Crystal record: LaScS2 (P4/mmm)

LaScS2 was built from LaYS2 (P4/mmm) by replacing Y by Sc.

How was it computed?
r2SCAN: meta-GGA DFT (our DFT code), gave the structure
HSE06: hybrid DFT (our DFT code), relaxed for itself

Computing times, on virtual CPUs of a shared AMD EPYC server
Method | k-points | One run
r2SCAN (our DFT code) | 10×10×7 | 33 s on 1 CPU
r2SCAN+rVV10 (VASP) | 10×10×7 | not given
HSE06 (our DFT code) | 8×8×6 | 51 s on 2 CPUs
HISS (our DFT code) | 8×8×6 | 56 s on 2 CPUs
One run is the wall time to compute the 4-atom cell from scratch, at fixed geometry with those k-points, plus any analysis of its bands, orbitals and charges, which differs between methods.

The formation energy's elemental references include the S8 molecule. The plasma energy is the unscreened one, from the bands' slopes on the Fermi surface, which was sampled on a fine grid of its own, and not on the k-mesh. It is not the plasmon's energy, which is shifted by transitions between bands. Among metals that have been measured, Drude fits to optical data mostly come within 10% of such values for simple and noble metals. They are up to about 40% lower for transition metals and their compounds, and lower still for strongly correlated ones. The mean over directions is a root mean square. The product ρλ of resistivity and mean free path follows from the Fermi surface alone, which was sampled on a fine grid of its own, and not on the k-mesh. It assumes one mean free path λ for all electrons, and gives neither ρ nor λ by itself. The smaller it is, the less resistivity a thin film's or wire's surfaces add. As a guide to real films it is rough: among metals that have been measured, fits to resistivity against thickness match it for some, and are larger for most, at times tenfold. The mean over directions is a harmonic one. HSE06 tends to make a metal's bands too wide and its moments too large, so a GGA is often nearer to measurement.

What does the calculation predict?
Method | Formation energy (eV/atom) | Volume per atom (Å³) | Drude plasma energy (mean over directions), in eV | Resistivity times mean free path, ρλ (mean over directions), in 10⁻¹⁶ Ω m²
r2SCAN | −2.118 | 22.27 | 5.55 | 10.6
HSE06 | −2.009 | 21.93 | n/a | n/a

It has no band gap in r2SCAN. It has none in HSE06 or HISS either.

What is known of its stability?
At 0 K, PBEsol in our DFT code finds an imaginary vibration in a supercell of 432 atoms, which may only come from too few k-points, though PBEsol in the program GPAW finds no imaginary vibration at the zone centre.

Where are the atoms?
data_LaScS2
_symmetry_space_group_name_H-M 'P4/mmm'
_symmetry_Int_Tables_number 123
_cell_length_a 3.984
_cell_length_b 3.984
_cell_length_c 5.612
_cell_angle_alpha 90
_cell_angle_beta 90
_cell_angle_gamma 90
loop_
_atom_site_label
_atom_site_fract_x
_atom_site_fract_y
_atom_site_fract_z
S1 0 0 0.5
S2 0.5 0.5 0
Sc1 0.5 0.5 0.5
La1 0 0 0